Orthorhombic Mn4TlAl from first principles

Mn4TlAl was built from Mn4GaAl (Cmmm) by replacing Ga by Tl.

How was it computed?
Structure relaxed by r2SCAN in a DFT program. Relaxed separately: the hybrid HSE06 and PBEsol.

Computing times, on virtual CPUs of a shared Intel Xeon server
Method | k-points | One run
r2SCAN | 10×10×9 | 2.8 min on 1 CPU
PBEsol | 10×10×9 | 77 s on 1 CPU
r2SCAN+rVV10 | 10×10×9 | 2.2 min on 1 CPU
HSEsol | 8×8×7 | 2.2 min on 4 CPUs
HSE06 | 8×8×7 | 3.3 min on 4 CPUs
One run is the wall time to compute the 6-atom cell from scratch, at fixed geometry with those k-points, plus any analysis of its bands, orbitals and charges, which differs between methods.

The properties listed below are for a state with no moment on Mn. Bulk Mn4TlAl was computed without spin, since parallel spins gain little or nothing in it. At its relaxed geometry under PBEsol, an antiparallel start keeps its moments and ends about 5 meV per magnetic atom lower, which may be the k-mesh's error, so whether it is magnetic is left open. The formation energy's elemental references include antiferromagnetic fcc Mn. HSE06 tends to make a metal's bands too wide and its moments too large, so a GGA is often nearer to measurement. The density of states is a broadened average over interpolated bands, and can be 20% or more from the value at the Fermi level itself. A review of the runs doubts the formation energy from r2SCAN and r2SCAN+rVV10, as the reference from which the result counts may be unsound. A review of the runs doubts the formation energy from r2SCAN and r2SCAN+rVV10, as a missing or small moment may come from starting with too little spin, or none.

Where are the atoms?
The crystal is orthorhombic (Cmmm). Its primitive cell in extended XYZ format, in Å:
6
Lattice="-1.9412 5.1416 0 -1.9412 -5.1416 0 0 0 3.882" pbc="T T T"
Al -1.941 0 1.941
Mn -1.941 1.948 0
Mn -1.941 -1.948 0
Mn -1.941 3.181 1.941
Mn -1.941 -3.181 1.941
Tl 0 0 0

What does the calculation predict?
Property | Method and value
Formation energy (eV/atom) | r2SCAN gives 0.537, PBEsol gives 0.173
Volume per atom (Å³) | r2SCAN gives 12.92, HSE06 gives 12.72, PBEsol gives 12.78
Bulk modulus (GPa) | PBEsol gives 188
Density of states at E_F (states/eV per atom) | r2SCAN gives 0.92, HSE06 gives 0.52, PBEsol gives 0.97
Shear modulus (GPa) | PBEsol gives 92
Debye temperature from elasticity (K) | PBEsol gives 435

It has no band gap in r2SCAN, and the states at the Fermi level are mainly Mn d. It has none in HSEsol or HSE06 either.

What is known of its stability?
At 0 K, r2SCAN finds no imaginary vibration at the zone centre, though the hybrid HSEsol in a DFT program finds it unstable, with imaginary vibration at the zone centre (down to 37i cm⁻¹). In r2SCAN it is unstable against its elements.